Computed properties of Cs3KTe2Cl8I4 (P-4m2)

Cs3KTe2Cl8I4 was modelled from Cs2TeCl4I2 (I4/mmm) by replacing 25% of the Cs by K in an ordered pattern.

We optimised the atoms and lattice with plane-wave r2SCAN in VASP, keeping the symmetry. We then ran the hybrid HSE06 (VASP) on the result. For comparison we relaxed it with PBEsol (VASP).

Computing times, on virtual CPUs of a shared Intel Xeon server
Method | k-points | One run
r2SCAN (VASP) | 3×3×2 | 5 min on 2 CPUs
PBEsol (VASP) | 3×3×2 | 5 min on 1 CPU
TASK (VASP) | 3×3×2 | 33 min on 1 CPU
HSE06 (VASP) | 2×2×1 | 3.3 min on 4 CPUs
RS-DDH (VASP) | 2×2×1 | 3.3 min on 4 CPUs
One run is the wall time to compute the 18-atom cell from scratch, at fixed geometry with those k-points, plus any analysis of its bands, orbitals and charges, which differs between methods. One run of RS-DDH (VASP) leaves out the run for its permittivity.

A machine-learned potential finds that this structure, once disturbed, distorts and gains at least 6 meV per atom. Spin-orbit coupling is left out of the properties listed below, though the crystal holds I and Te. The formation energy's elemental references include the I2 molecule. Optical values are for the mean permittivity over polarisations, from direct transitions, broadened by 0.1 eV or more, and lack excitons, local fields and phonons. They have a k-mesh of their own (4×4×4), which can leave them a few per cent off. For HSE06 they come from the transitions of r2SCAN, all moved by the difference between the direct gaps, which can jump by a few tenths of an eV where that gap changes its k-point or its bands. The onset of absorption is not the band gap. In tests on known crystals, it was typically 23% too low in PBEsol and 8% too low in r2SCAN, but 9% too high with the hybrid HSE06.

data_Cs3KTe2Cl8I4
_symmetry_space_group_name_H-M 'P-4m2'
_symmetry_Int_Tables_number 115
_cell_length_a 7.903
_cell_length_b 7.903
_cell_length_c 10.676
_cell_angle_alpha 90
_cell_angle_beta 90
_cell_angle_gamma 90
loop_
_atom_site_label
_atom_site_fract_x
_atom_site_fract_y
_atom_site_fract_z
Cl1 0.23 0.2726 0.2473
Te1 0 0.5 0.2483
I1 0.5 0 0.0263
I2 0.5 0 0.4754
K1 0.5 0.5 0
Cs1 0 0 0.5
Cs2 0 0 0
Cs3 0.5 0.5 0.5

Band gap (eV): r2SCAN gives 1.92, HSE06 gives 2.27, PBEsol gives 1.62
Formation energy (eV/atom): r2SCAN gives −1.341, PBEsol gives −1.229
Volume per atom (Å³): r2SCAN gives 37.05, PBEsol gives 35.34
Onset of strong absorption (10 per μm), in eV: r2SCAN gives 2.31, HSE06 gives 2.62, PBEsol gives 2.10

In r2SCAN the gap is indirect; the valence edge is mainly I p and Cl p; the conduction edge is mainly Te p and I p. The hybrid RS-DDH in the program VASP disagrees on the band gap, giving 3.32 eV.

At 0 K, PBEsol finds it unstable, with imaginary vibration at the zone centre (down to 28i cm⁻¹).